Monoclinic HgBe5Te6 from first principles

This crystal was derived from HgZn5Te6 (Cm; itself made from ZnTe by substitution) by replacing Zn by Be.

r2SCAN: meta-GGA DFT (VASP), gave the structure
HSE06@PBE: hybrid DFT (GPAW), at the r2SCAN geometry
PBEsol: plane-wave DFT (VASP), relaxed for itself

Computing times, on virtual CPUs of a shared Intel Xeon server
Method | k-points | One run
r2SCAN (VASP) | 4×4×3 | not given
r2SCAN (GPAW) | 4×4×3 | 11 min on 8 CPUs
PBEsol (VASP) | 4×4×3 | not given
SCAN (VASP) | 4×4×3 | not given
HSE06@PBE (GPAW) | 2×2×2 | 88 s on 2 CPUs
One run is the wall time to compute the 12-atom cell from scratch, at fixed geometry with those k-points, plus any analysis of its bands, orbitals and charges, which differs between methods.

Spin-orbit coupling is left out of the properties listed below, though the crystal holds Hg and Te.

Property | r2SCAN | HSE06@PBE | PBEsol
Band gap (eV) | 1.90 | 2.39 | 1.56
Formation energy (eV/atom) | −0.391 | n/a | −0.286
Volume per atom (Å³) | 24.52 | n/a | 23.85
Mean static permittivity | n/a | n/a | 10.4
Bulk modulus (GPa) | n/a | n/a | 57
Harmonic-mean electron mass (m_e) | 0.359 | n/a | 0.338

In r2SCAN the gap is indirect; the valence edge is mainly Te p; the conduction edge is mainly Hg s and Te p.

At 0 K, PBEsol finds no imaginary vibration at the zone centre.

The crystal is monoclinic (Cm). Its primitive cell in POSCAR format:
HgBe5Te6
1.0
-1.1815 -6.1664 -3.3546
-1.1815 6.1664 -3.3546
7.1095 0 -0.0054
Be Te Hg
5 6 1
Direct
0.0866 0.0866 0.2498
0.7554 0.4121 0.25
0.4121 0.7554 0.25
0.2478 0.917 0.7495
0.917 0.2478 0.7495
0.7943 0.1242 0.3782
0.4516 0.4516 0.3388
0.2575 0.6299 0.8844
0.1242 0.7943 0.3782
0.9931 0.9931 0.8852
0.6299 0.2575 0.8844
0.5805 0.5805 0.7523

Be has 4 Te at 2.42 to 2.52 Å; Hg has 4 Te at 2.77 to 2.78 Å.